Relaxed structures: LaNiCu2

Superlattices of LaNiCu2 and LaPtCu2 were built with (11-20) interfaces. Each has n planes of Ni and then n of Pt, and n was varied. Each stands free: its atoms and lattice relaxed, so the two kinds of layer share one in-plane lattice. The two pure crystals are given unstrained, in the same structure.

La2NiPtCu4 (Pm), 1 + 1 superlattice, relaxed in PBEsol (VASP):
{"group": "Pm", "cell": {"a": 5.361, "b": 4.187, "c": 6.821, "beta": 107.83}, "sites": [["Cu", "1a", 0.3966, 0, 0.7968], ["Cu", "1a", 0.9987, 0, 0.5119], ["Cu", "1b", 0.4971, 0.5, 0.9897], ["Cu", "1b", 0.9025, 0.5, 0.3051], ["La", "1a", 0.0031, 0, 0.9967], ["La", "1b", 0.4983, 0.5, 0.5014], ["Ni", "1b", 0.1064, 0.5, 0.6957], ["Pt", "1a", 0.5868, 0, 0.208]]}

La2NiPtCu4 (Pc), 2 + 2 superlattice, relaxed in PBEsol (VASP):
{"group": "Pc", "cell": {"a": 5.363, "b": 8.389, "c": 7.267, "beta": 116.86}, "sites": [["Cu", "2a", 0.4927, 0.1195, 0.5011], ["Cu", "2a", 0.5, 0.3683, 0.9958], ["Cu", "2a", 0.5961, 0.1225, 0.1988], ["Cu", "2a", 0.6008, 0.3717, 0.7006], ["La", "2a", 0.0003, 0.1233, 0.9997], ["La", "2a", 0.0029, 0.3738, 0.5022], ["Ni", "2a", 0.415, 0.123, 0.8041], ["Pt", "2a", 0.3767, 0.3743, 0.2924]]}

LaPtCu2 (R3m), relaxed in PBEsol (VASP):
{"group": "R3m", "cell": {"a": 4.246, "c": 14.522}, "sites": [["Cu", "3a", 0, 0, 0.1999], ["Cu", "3a", 0, 0, 0.5039], ["La", "3a", 0, 0, 0.0006], ["Pt", "3a", 0, 0, 0.7929]]}
